Crystal record: BaCaMnCoO5 (I4/mmm)

This crystal was built from BaCaMn2O5 (P4/mmm) by replacing 50% of the Mn by Co in an ordered pattern.

How was it computed?
The geometry is from r2SCAN (VASP, 520 eV cutoff) under symmetry constraints. Values from PBEsol (VASP) follow a separate relaxation.

Computing times, on virtual CPUs of a shared Intel Xeon server
Method | k-points | One run
r2SCAN (VASP) | 6×6×6 | not given
r2SCAN (GPAW) | 6×6×6 | 39 min on 8 CPUs
PBEsol (VASP) | 6×6×6 | not given
HSE06 (VASP) | 3×3×3 | not given
One run is the wall time to compute the 18-atom cell from scratch, at fixed geometry with those k-points, plus any analysis of its bands, orbitals and charges, which differs between methods.

r2SCAN tends to overstate a metal's moments. r2SCAN often misses the gap of magnetic compounds like this one. The formation energy's elemental references include antiferromagnetic fcc Mn. The spins were started parallel, and another order may lie lower.

Where are the atoms?
The crystal is tetragonal (I4/mmm). Its primitive cell in extended XYZ format, in Å:
18
Lattice="-3.8882 3.8882 0 -3.8882 -3.8882 0 3.8882 0 7.3875" pbc="T T T"
O -1.944 -1.944 0
O -1.944 1.944 0
O -3.935 -1.944 2.175
O -3.842 1.944 2.175
O 0.047 1.944 5.213
O -0.047 -1.944 5.213
O -5.832 -0.047 2.175
O -1.944 0.047 2.175
O 1.944 0.047 5.213
O -1.944 -0.047 5.213
Ca 0 0 3.694
Ca -3.888 0 3.694
Co -1.944 -1.944 1.851
Co -1.944 1.944 5.536
Mn -1.944 1.944 1.938
Mn -1.944 -1.944 5.449
Ba 0 0 0
Ba -3.888 0 0

What does the calculation predict?
Property | r2SCAN | PBEsol
Formation energy (eV/atom) | −2.378 | n/a
Spin moment per atom (μB) | 0.78 | 0.53
Volume per atom (Å³) | 12.41 | n/a

It has no band gap in r2SCAN, and the states at the Fermi level are mainly Co d. PBEsol+DMFT in the program w2dynamics has no result, as it moved more charge than its fixed density allows.

What is known of its stability?
At 0 K, the machine-learned potential PET-OMat-S finds no imaginary vibration in a supercell of 72 atoms. Its r2SCAN energy of mixing from BaCaMn2O5 and BaCaCo2O5 in the P4/mmm structure is −17 meV/atom.